Tetragonal CdPb3Cu2O6 from first principles

This crystal was built from CdSn3Zn2O6 (P4mm; itself made from SnO by substitution) by replacing Zn by Cu, then replacing Sn by Pb.

The geometry is from rev-vdW-DF2 (VASP, 520 eV cutoff) under symmetry constraints.

Computing times, on virtual CPUs of a shared server
Method | k-points | One run
rev-vdW-DF2 (VASP) | 8×8×3 | 3.4 min on 12 CPUs
r2SCAN (VASP) | 8×8×3 | 14 min on 16 CPUs
HSE06 (VASP) | 4×4×2 | 39 min on 16 CPUs
One run is the wall time to compute the 12-atom cell from scratch, at fixed geometry with those k-points, plus any analysis of its bands, orbitals and charges, which differs between methods.

A machine-learned potential finds that this structure, once disturbed, distorts and gains at least 14 meV per atom. The density of states is a broadened average over interpolated bands, and can be 20% or more from the value at the Fermi level itself. The spins were started parallel, and another order may lie lower.

Method | Formation energy (eV/atom) | Spin moment per atom (μB) | Volume per atom (Å³) | Density of states within 0.4 eV of E_F (states/eV per atom)
rev-vdW-DF2 | −0.944 | 0.02 | 15.79 | 0.26

It has no band gap in rev-vdW-DF2, and the states at the Fermi level are mainly O p and Cu d.

data_CdPb3Cu2O6
_symmetry_space_group_name_H-M 'P4mm'
_symmetry_Int_Tables_number 99
_cell_length_a 3.942
_cell_length_b 3.942
_cell_length_c 12.189
_cell_angle_alpha 90
_cell_angle_beta 90
_cell_angle_gamma 90
loop_
_atom_site_label
_atom_site_fract_x
_atom_site_fract_y
_atom_site_fract_z
O1 0 0.5 0.0672
O2 0 0.5 0.329
O3 0 0.5 0.648
Cu1 0 0 0.0893
Cu2 0 0 0.3464
Cd1 0.5 0.5 0.237
Pb1 0.5 0.5 0.5398
Pb2 0 0 0.7424
Pb3 0.5 0.5 0.9567